Relaxed structures: GaAlAsSb

Hydrostatic pressure was applied to GaAlAsSb. The atoms and the lattice relaxed at each pressure.

GaAlAsSb (P3m1), relaxed in r2SCAN (VASP):
{"group": "P3m1", "cell": {"a": 4.163, "c": 6.88}, "sites": [["Al", "1b", "1/3", "2/3", 0.9833], ["As", "1c", "2/3", "1/3", 0.8754], ["Ga", "1c", "2/3", "1/3", 0.5162], ["Sb", "1b", "1/3", "2/3", 0.3731]]}

GaAlAsSb (P3m1), relaxed in MS2 (GPAW):
{"group": "P3m1", "cell": {"a": 4.156, "c": 6.87}, "sites": [["Al", "1b", "1/3", "2/3", 0.9839], ["As", "1c", "2/3", "1/3", 0.8757], ["Ga", "1c", "2/3", "1/3", 0.5154], ["Sb", "1b", "1/3", "2/3", 0.373]]}

GaAlAsSb (P3m1), at 2 GPa, relaxed in r2SCAN (VASP):
{"group": "P3m1", "cell": {"a": 4.122, "c": 6.814}, "sites": [["Al", "1b", "1/3", "2/3", 0.983], ["As", "1c", "2/3", "1/3", 0.8759], ["Ga", "1c", "2/3", "1/3", 0.5167], ["Sb", "1b", "1/3", "2/3", 0.3724]]}

GaAlAsSb (P3m1), at 2 GPa, relaxed in PBEsol (VASP):
{"group": "P3m1", "cell": {"a": 4.115, "c": 6.793}, "sites": [["Al", "1b", "1/3", "2/3", 0.9829], ["As", "1c", "2/3", "1/3", 0.8759], ["Ga", "1c", "2/3", "1/3", 0.5165], ["Sb", "1b", "1/3", "2/3", 0.3726]]}

GaAlAsSb (P3m1), at 2 GPa, relaxed in LDA (GPAW):
{"group": "P3m1", "cell": {"a": 4.08, "c": 6.738}, "sites": [["Al", "1b", "1/3", "2/3", 0.9836], ["As", "1c", "2/3", "1/3", 0.8765], ["Ga", "1c", "2/3", "1/3", 0.5156], ["Sb", "1b", "1/3", "2/3", 0.3723]]}

GaAlAsSb (P3m1), at 2 GPa, relaxed in MS2 (GPAW):
{"group": "P3m1", "cell": {"a": 4.115, "c": 6.806}, "sites": [["Al", "1b", "1/3", "2/3", 0.9836], ["As", "1c", "2/3", "1/3", 0.8762], ["Ga", "1c", "2/3", "1/3", 0.5158], ["Sb", "1b", "1/3", "2/3", 0.3724]]}

GaAlAsSb (P3m1), at 4 GPa, relaxed in r2SCAN (VASP):
{"group": "P3m1", "cell": {"a": 4.085, "c": 6.757}, "sites": [["Al", "1b", "1/3", "2/3", 0.9827], ["As", "1c", "2/3", "1/3", 0.8763], ["Ga", "1c", "2/3", "1/3", 0.5171], ["Sb", "1b", "1/3", "2/3", 0.3719]]}

GaAlAsSb (P3m1), at 4 GPa, relaxed in PBEsol (VASP):
{"group": "P3m1", "cell": {"a": 4.078, "c": 6.734}, "sites": [["Al", "1b", "1/3", "2/3", 0.9826], ["As", "1c", "2/3", "1/3", 0.8764], ["Ga", "1c", "2/3", "1/3", 0.517], ["Sb", "1b", "1/3", "2/3", 0.372]]}

GaAlAsSb (P3m1), at 4 GPa, relaxed in LDA (GPAW):
{"group": "P3m1", "cell": {"a": 4.045, "c": 6.683}, "sites": [["Al", "1b", "1/3", "2/3", 0.9833], ["As", "1c", "2/3", "1/3", 0.877], ["Ga", "1c", "2/3", "1/3", 0.516], ["Sb", "1b", "1/3", "2/3", 0.3717]]}

GaAlAsSb (P3m1), at 4 GPa, relaxed in MS2 (GPAW):
{"group": "P3m1", "cell": {"a": 4.079, "c": 6.75}, "sites": [["Al", "1b", "1/3", "2/3", 0.9833], ["As", "1c", "2/3", "1/3", 0.8766], ["Ga", "1c", "2/3", "1/3", 0.5162], ["Sb", "1b", "1/3", "2/3", 0.3719]]}

GaAlAsSb (P3m1), at 6 GPa, relaxed in r2SCAN (VASP):
{"group": "P3m1", "cell": {"a": 4.053, "c": 6.706}, "sites": [["Al", "1b", "1/3", "2/3", 0.9824], ["As", "1c", "2/3", "1/3", 0.8767], ["Ga", "1c", "2/3", "1/3", 0.5175], ["Sb", "1b", "1/3", "2/3", 0.3714]]}

GaAlAsSb (P3m1), at 6 GPa, relaxed in PBEsol (VASP):
{"group": "P3m1", "cell": {"a": 4.044, "c": 6.681}, "sites": [["Al", "1b", "1/3", "2/3", 0.9823], ["As", "1c", "2/3", "1/3", 0.8768], ["Ga", "1c", "2/3", "1/3", 0.5174], ["Sb", "1b", "1/3", "2/3", 0.3715]]}

GaAlAsSb (P3m1), at 6 GPa, relaxed in LDA (GPAW):
{"group": "P3m1", "cell": {"a": 4.014, "c": 6.633}, "sites": [["Al", "1b", "1/3", "2/3", 0.983], ["As", "1c", "2/3", "1/3", 0.8774], ["Ga", "1c", "2/3", "1/3", 0.5164], ["Sb", "1b", "1/3", "2/3", 0.3712]]}

GaAlAsSb (P3m1), at 6 GPa, relaxed in MS2 (GPAW):
{"group": "P3m1", "cell": {"a": 4.047, "c": 6.7}, "sites": [["Al", "1b", "1/3", "2/3", 0.9831], ["As", "1c", "2/3", "1/3", 0.877], ["Ga", "1c", "2/3", "1/3", 0.5166], ["Sb", "1b", "1/3", "2/3", 0.3713]]}

GaAlAsSb (P3m1), at 8 GPa, relaxed in r2SCAN (VASP):
{"group": "P3m1", "cell": {"a": 4.023, "c": 6.66}, "sites": [["Al", "1b", "1/3", "2/3", 0.9822], ["As", "1c", "2/3", "1/3", 0.877], ["Ga", "1c", "2/3", "1/3", 0.5179], ["Sb", "1b", "1/3", "2/3", 0.3709]]}

GaAlAsSb (P3m1), at 8 GPa, relaxed in PBEsol (VASP):
{"group": "P3m1", "cell": {"a": 4.014, "c": 6.633}, "sites": [["Al", "1b", "1/3", "2/3", 0.982], ["As", "1c", "2/3", "1/3", 0.8772], ["Ga", "1c", "2/3", "1/3", 0.5178], ["Sb", "1b", "1/3", "2/3", 0.371]]}

GaAlAsSb (P3m1), at 8 GPa, relaxed in LDA (GPAW):
{"group": "P3m1", "cell": {"a": 3.985, "c": 6.588}, "sites": [["Al", "1b", "1/3", "2/3", 0.9827], ["As", "1c", "2/3", "1/3", 0.8779], ["Ga", "1c", "2/3", "1/3", 0.5168], ["Sb", "1b", "1/3", "2/3", 0.3706]]}

GaAlAsSb (P3m1), at 8 GPa, relaxed in MS2 (GPAW):
{"group": "P3m1", "cell": {"a": 4.018, "c": 6.654}, "sites": [["Al", "1b", "1/3", "2/3", 0.9828], ["As", "1c", "2/3", "1/3", 0.8774], ["Ga", "1c", "2/3", "1/3", 0.517], ["Sb", "1b", "1/3", "2/3", 0.3709]]}
